Sc4PtCu2Al (R-3m)

The starting structure is a calculated one from the Alexandria database (agm004789881).

The geometry is from r2SCAN (our DFT code, 500 eV cutoff) under symmetry constraints. Single-point runs followed with the hybrid HSE06 (our DFT code). Values from PBEsol (our DFT code) and the machine-learned potential PET-MAD-S 1.6 follow a separate relaxation.

Computing times, on virtual CPUs of a shared AMD EPYC server
Method | k-points | One run
r2SCAN (our DFT code) | 10×10×10 | 1.9 min on 1 CPU
r2SCAN (VASP) | 10×10×10 | not given
PBEsol (our DFT code) | 10×10×10 | 90 s on 1 CPU
r2SCAN+SOC (our DFT code) | 10×10×10 | 1.8 min on 2 CPUs
HSE06 (our DFT code) | 10×10×10 | 55 s on 16 CPUs
HISS (our DFT code) | 10×10×10 | 68 s on 16 CPUs
PET-MAD-S 1.6 | n/a | under 1 s on 1 CPU
One run is the wall time to compute the 8-atom cell from scratch, at fixed geometry with those k-points, plus any analysis of its bands, orbitals and charges, which differs between methods.

HSE06 tends to make a metal's bands too wide and its moments too large, so a GGA is often nearer to measurement. The density of states is a broadened average over interpolated bands, and can be 20% or more from the value at the Fermi level itself.

Formation energy (eV/atom): r2SCAN gives −0.640, PBEsol gives −0.587, PET-MAD-S 1.6 gives −0.638
Volume per atom (Å³): r2SCAN gives 17.81, PBEsol gives 17.38, PET-MAD-S 1.6 gives 17.83
Bulk modulus (GPa): PBEsol gives 103, PET-MAD-S 1.6 gives 89
Density of states at E_F (states/eV per atom): r2SCAN gives 0.67, HSE06 gives 0.58, PBEsol gives 0.73
Shear modulus (GPa): PBEsol gives 42, PET-MAD-S 1.6 gives 43
Debye temperature from elasticity (K): PBEsol gives 333, PET-MAD-S 1.6 gives 337
Highest phonon at Γ (cm⁻¹): PBEsol gives 313, PET-MAD-S 1.6 gives 299

It has no band gap in r2SCAN. It has none in HSE06 or HISS either.

At 0 K, PBEsol finds no imaginary vibration at the zone centre.

data_Sc4PtCu2Al
_symmetry_space_group_name_H-M 'R-3m'
_symmetry_Int_Tables_number 166
_cell_length_a 4.64
_cell_length_b 4.64
_cell_length_c 22.925
_cell_angle_alpha 90
_cell_angle_beta 90
_cell_angle_gamma 120
loop_
_atom_site_label
_atom_site_fract_x
_atom_site_fract_y
_atom_site_fract_z
Al1 0 0 0.5
Sc1 0 0 0.12
Sc2 0 0 0.3719
Cu1 0 0 0.2391
Pt1 0 0 0